Relaxed structures: HfNbWC3

Films of HfNbWC3 with (11-20) faces were cut to different thicknesses. Each has the bulk's composition, and bare surfaces. The in-plane lattice was held at the bulk's, and all atoms relaxed.

HfNbWC3 (P3m1), relaxed in r2SCAN:
{"group": "P3m1", "cell": {"a": 3.177, "c": 7.744}, "sites": [["C", "1a", 0, 0, 0.9923], ["C", "1b", "1/3", "2/3", 0.6793], ["C", "1c", "2/3", "1/3", 0.328], ["Hf", "1a", 0, 0, 0.5028], ["Nb", "1b", "1/3", "2/3", 0.1578], ["W", "1c", "2/3", "1/3", 0.8398]]}

HfNbWC3 (P3m1), relaxed in r2SCAN+D3(BJ):
{"group": "P3m1", "cell": {"a": 3.166, "c": 7.721}, "sites": [["C", "1a", 0, 0, 0.9924], ["C", "1b", "1/3", "2/3", 0.6792], ["C", "1c", "2/3", "1/3", 0.328], ["Hf", "1a", 0, 0, 0.5028], ["Nb", "1b", "1/3", "2/3", 0.158], ["W", "1c", "2/3", "1/3", 0.8395]]}

The (11-20) surface of HfNbWC3 (P3m1), 4.7 Å film, relaxed in r2SCAN:
18
Lattice="7.7432 0 0 0 5.5026 0 0 0 16.1553" pbc="T T F"
C 2.441 0.799 6.477
Hf 3.785 2.728 6.543
C 0.108 2.821 6.476
C 5.276 4.661 6.5
Nb 6.511 0.957 6.692
W 1.28 4.542 6.775
C 0.041 0 8.078
W 1.271 1.807 8.078
C 5.12 1.899 8.078
C 2.563 3.59 8.078
Nb 6.397 3.726 8.078
Hf 3.878 5.486 8.078
W 1.28 4.542 9.381
Nb 6.511 0.957 9.463
Hf 3.785 2.728 9.613
C 2.441 0.799 9.679
C 0.108 2.821 9.68
C 5.276 4.661 9.656

The (11-20) surface of HfNbWC3 (P3m1), 4.7 Å film, relaxed in PBEsol:
18
Lattice="7.7055 0 0 0 5.4652 0 0 0 16.1553" pbc="T T F"
C 2.421 0.799 6.488
Hf 3.801 2.713 6.549
C 0.091 2.791 6.484
C 5.234 4.613 6.502
Nb 6.482 0.945 6.668
W 1.261 4.533 6.776
C 0.01 0.022 8.078
W 1.27 1.803 8.078
C 5.135 1.865 8.078
C 2.55 3.566 8.078
Nb 6.386 3.695 8.078
Hf 3.861 5.447 8.078
W 1.261 4.533 9.379
Nb 6.482 0.945 9.488
Hf 3.801 2.713 9.606
C 2.421 0.799 9.667
C 0.091 2.791 9.671
C 5.234 4.613 9.653

The (11-20) surface of HfNbWC3 (P3m1), 4.7 Å film, relaxed in r2SCAN+D3(BJ):
18
Lattice="7.7206 0 0 0 5.4844 0 0 0 16.1553" pbc="T T F"
C 2.435 0.797 6.473
Hf 3.779 2.721 6.54
C 0.104 2.809 6.471
C 5.257 4.64 6.497
Nb 6.494 0.952 6.683
W 1.275 4.532 6.772
C 0.036 0.003 8.078
W 1.267 1.804 8.078
C 5.113 1.888 8.078
C 2.555 3.579 8.078
Nb 6.38 3.713 8.078
Hf 3.867 5.469 8.078
W 1.275 4.532 9.383
Nb 6.494 0.952 9.472
Hf 3.779 2.721 9.616
C 2.435 0.797 9.682
C 0.104 2.809 9.684
C 5.257 4.64 9.659

The (11-20) surface of HfNbWC3 (P3m1), 6.3 Å film, relaxed in r2SCAN:
24
Lattice="7.7432 0 0 0 5.5026 0 0 0 17.733" pbc="T T F"
C 2.383 0.795 6.508
C 0.1 2.831 6.519
Hf 3.865 2.782 6.501
C 5.247 4.623 6.497
Nb 6.502 0.91 6.682
W 1.265 4.572 6.855
W 1.289 1.832 7.934
C 5.169 1.858 7.96
C 2.565 3.608 8.034
Nb 6.449 3.678 7.965
Hf 3.875 5.497 8.023
C 0.007 0.031 8.089
C 0.007 2.782 9.644
C 2.565 0.857 9.699
Hf 3.875 2.746 9.71
Nb 6.449 0.926 9.768
W 1.289 4.583 9.799
C 5.169 4.609 9.773
W 1.265 1.82 10.878
Nb 6.502 3.661 11.051
Hf 3.865 0.031 11.231
C 0.1 0.079 11.214
C 5.247 1.872 11.236
C 2.383 3.546 11.225

The (11-20) surface of HfNbWC3 (P3m1), 6.3 Å film, relaxed in PBEsol:
24
Lattice="7.7055 0 0 0 5.4652 0 0 0 17.733" pbc="T T F"
C 2.372 0.796 6.507
C 0.101 2.807 6.522
Hf 3.825 2.752 6.527
C 5.232 4.597 6.501
Nb 6.485 0.903 6.692
W 1.256 4.545 6.844
W 1.281 1.821 8.005
C 5.149 1.846 7.982
Nb 6.414 3.651 7.99
Hf 3.858 5.46 8.025
C 0.006 0.022 8.107
C 2.547 3.591 8.055
C 0.006 2.755 9.626
C 2.547 0.859 9.678
Nb 6.414 0.919 9.743
Hf 3.858 2.728 9.708
W 1.281 4.554 9.728
C 5.149 4.578 9.751
W 1.256 1.812 10.889
Nb 6.485 3.636 11.041
Hf 3.825 0.02 11.206
C 0.101 0.074 11.211
C 5.232 1.864 11.232
C 2.372 3.528 11.226

The (11-20) surface of HfNbWC3 (P3m1), 6.3 Å film, relaxed in r2SCAN+D3(BJ):
24
Lattice="7.7206 0 0 0 5.4844 0 0 0 17.733" pbc="T T F"
C 2.378 0.796 6.504
C 0.102 2.817 6.517
Hf 3.838 2.769 6.502
C 5.235 4.608 6.494
Nb 6.493 0.907 6.679
W 1.263 4.56 6.845
W 1.284 1.827 7.97
C 5.153 1.852 7.959
C 2.557 3.599 8.038
Nb 6.429 3.664 7.968
Hf 3.865 5.48 8.023
C 0.006 0.027 8.092
C 0.006 2.769 9.641
C 2.557 0.857 9.695
Hf 3.865 2.738 9.71
Nb 6.429 0.922 9.765
W 1.284 4.569 9.763
C 5.153 4.595 9.774
W 1.263 1.817 10.888
Nb 6.493 3.649 11.054
Hf 3.838 0.027 11.231
C 0.102 0.075 11.216
C 5.235 1.865 11.239
C 2.378 3.538 11.229

The (11-20) surface of HfNbWC3 (P3m1), 7.9 Å film, relaxed in r2SCAN:
30
Lattice="7.7432 0 0 0 5.5026 0 0 0 19.3106" pbc="T T F"
C 0.065 2.833 6.42
C 2.43 0.806 6.478
Hf 3.791 2.779 6.496
C 5.215 4.584 6.503
Nb 6.571 1.041 6.655
W 1.258 4.556 6.806
W 1.244 1.818 7.884
Nb 6.381 3.767 7.925
Hf 3.867 0.014 8.021
C 5.19 1.869 7.967
C 2.536 3.608 8.06
C 0.062 5.495 8.087
C 2.519 0.877 9.655
Nb 6.613 0.931 9.655
C 0.08 2.737 9.655
Hf 3.865 2.715 9.655
W 1.282 4.348 9.655
C 5.212 4.588 9.655
C 0.062 5.495 11.224
Hf 3.867 0.014 11.29
C 5.19 1.869 11.344
C 2.536 3.608 11.251
W 1.244 1.818 11.426
Nb 6.381 3.767 11.386
W 1.258 4.556 12.505
Nb 6.571 1.041 12.655
C 2.43 0.806 12.832
Hf 3.791 2.779 12.814
C 5.215 4.584 12.807
C 0.065 2.833 12.891

The (11-20) surface of HfNbWC3 (P3m1), 7.9 Å film, relaxed in PBEsol:
30
Lattice="7.7055 0 0 0 5.4652 0 0 0 19.3106" pbc="T T F"
C 0.064 2.806 6.443
C 2.418 0.799 6.491
Hf 3.807 2.75 6.531
C 5.21 4.58 6.523
Nb 6.506 0.983 6.684
W 1.251 4.531 6.812
W 1.251 1.813 7.902
Hf 3.85 0 8.029
C 5.165 1.847 8.01
Nb 6.388 3.708 7.973
C 0.047 0.008 8.095
C 2.52 3.594 8.069
C 2.467 0.879 9.655
Nb 6.525 0.94 9.655
C 0.079 2.716 9.655
Hf 3.838 2.698 9.655
W 1.272 4.416 9.655
C 5.183 4.558 9.655
C 0.047 0.008 11.215
C 2.52 3.594 11.242
Hf 3.85 0 11.281
C 5.165 1.847 11.301
Nb 6.388 3.708 11.337
W 1.251 1.813 11.409
W 1.251 4.531 12.498
Nb 6.506 0.983 12.626
C 2.418 0.799 12.82
Hf 3.807 2.75 12.779
C 5.21 4.58 12.788
C 0.064 2.806 12.868

The (11-20) surface of HfNbWC3 (P3m1), 7.9 Å film, relaxed in r2SCAN+D3(BJ):
30
Lattice="7.7206 0 0 0 5.4844 0 0 0 19.3106" pbc="T T F"
C 0.068 2.822 6.413
C 2.424 0.803 6.478
Hf 3.779 2.77 6.496
C 5.202 4.569 6.504
Nb 6.551 1.034 6.657
W 1.257 4.543 6.805
W 1.235 1.817 7.895
Nb 6.367 3.75 7.931
Hf 3.856 0.013 8.022
C 5.174 1.861 7.971
C 2.53 3.599 8.062
C 0.061 5.477 8.089
C 2.507 0.872 9.655
Nb 6.586 0.927 9.655
C 0.077 2.728 9.655
Hf 3.854 2.705 9.655
W 1.283 4.347 9.655
C 5.197 4.572 9.655
C 2.53 3.599 11.248
C 0.061 5.477 11.222
Hf 3.856 0.013 11.289
C 5.174 1.861 11.34
W 1.235 1.817 11.415
Nb 6.367 3.75 11.379
W 1.257 4.543 12.506
Nb 6.551 1.034 12.653
C 2.424 0.803 12.832
Hf 3.779 2.77 12.815
C 5.202 4.569 12.807
C 0.068 2.822 12.898

The (11-20) surface of HfNbWC3 (P3m1), 9.5 Å film, relaxed in r2SCAN:
36
Lattice="7.7432 0 0 0 5.5026 0 0 0 20.8883" pbc="T T F"
C 2.426 0.827 6.496
C 0.08 2.823 6.457
Hf 3.826 2.786 6.492
C 5.245 4.609 6.482
Nb 6.541 0.973 6.659
W 1.245 4.516 6.81
W 1.306 1.765 7.894
Nb 6.414 3.73 7.947
Hf 3.884 0.002 7.988
C 5.178 1.869 7.979
C 2.549 3.611 8.047
C 0.016 0.009 8.059
Hf 3.847 2.737 9.644
W 1.248 4.538 9.609
C 2.469 0.907 9.652
Nb 6.522 0.973 9.656
C 0.068 2.751 9.681
C 5.208 4.594 9.664
C 0.068 0 11.208
C 5.208 1.842 11.224
C 2.469 3.658 11.236
Nb 6.522 3.724 11.233
Hf 3.847 5.488 11.244
W 1.248 1.787 11.279
C 2.549 0.86 12.841
C 0.016 2.761 12.829
Nb 6.414 0.979 12.941
Hf 3.884 2.753 12.9
C 5.178 4.621 12.909
W 1.306 4.517 12.994
W 1.245 1.765 14.078
Nb 6.541 3.724 14.229
Hf 3.826 0.035 14.396
C 0.08 0.072 14.431
C 5.245 1.858 14.406
C 2.426 3.578 14.393

The (11-20) surface of HfNbWC3 (P3m1), 9.5 Å film, relaxed in PBEsol:
36
Lattice="7.7055 0 0 0 5.4652 0 0 0 20.8883" pbc="T T F"
C 2.408 0.809 6.499
C 0.081 2.809 6.479
Hf 3.817 2.751 6.526
C 5.227 4.589 6.497
Nb 6.491 0.938 6.681
W 1.247 4.523 6.828
W 1.282 1.791 7.938
C 5.158 1.848 8.01
Nb 6.395 3.685 7.985
Hf 3.859 5.463 8.015
C 0.013 0.014 8.087
C 2.537 3.594 8.064
Hf 3.832 2.716 9.649
W 1.252 4.514 9.625
C 2.455 0.904 9.657
Nb 6.48 0.952 9.657
C 0.069 2.726 9.665
C 5.188 4.56 9.665
C 5.188 1.827 11.223
C 2.455 3.637 11.231
Nb 6.48 3.685 11.231
Hf 3.832 5.449 11.239
C 0.069 5.459 11.223
W 1.252 1.782 11.263
C 2.537 0.861 12.825
C 0.013 2.747 12.802
Nb 6.395 0.952 12.904
Hf 3.859 2.731 12.874
C 5.158 4.58 12.879
W 1.282 4.523 12.95
W 1.247 1.791 14.06
Nb 6.491 3.671 14.207
Hf 3.817 0.019 14.362
C 0.081 0.076 14.409
C 5.227 1.856 14.391
C 2.408 3.542 14.389

The (11-20) surface of HfNbWC3 (P3m1), 9.5 Å film, relaxed in r2SCAN+D3(BJ):
36
Lattice="7.7206 0 0 0 5.4844 0 0 0 20.8883" pbc="T T F"
C 2.422 0.825 6.496
C 0.081 2.812 6.453
Hf 3.814 2.775 6.493
C 5.23 4.591 6.484
Nb 6.523 0.97 6.662
W 1.242 4.504 6.81
W 1.302 1.759 7.907
Hf 3.874 0.001 7.992
C 5.163 1.862 7.984
Nb 6.398 3.714 7.956
C 0.015 0.009 8.062
C 2.541 3.601 8.051
Hf 3.835 2.728 9.644
W 1.243 4.533 9.61
C 2.462 0.905 9.652
Nb 6.502 0.965 9.656
C 0.067 2.743 9.679
C 5.193 4.579 9.665
C 0.067 0 11.21
C 5.193 1.836 11.223
C 2.462 3.647 11.236
Nb 6.502 3.708 11.233
Hf 3.835 5.47 11.244
W 1.243 1.791 11.278
C 2.541 0.859 12.838
C 0.015 2.751 12.826
Nb 6.398 0.972 12.932
Hf 3.874 2.744 12.896
C 5.163 4.604 12.904
W 1.302 4.501 12.981
W 1.242 1.761 14.078
Nb 6.523 3.712 14.227
Hf 3.814 0.033 14.395
C 0.081 0.069 14.436
C 5.23 1.849 14.404
C 2.422 3.567 14.392
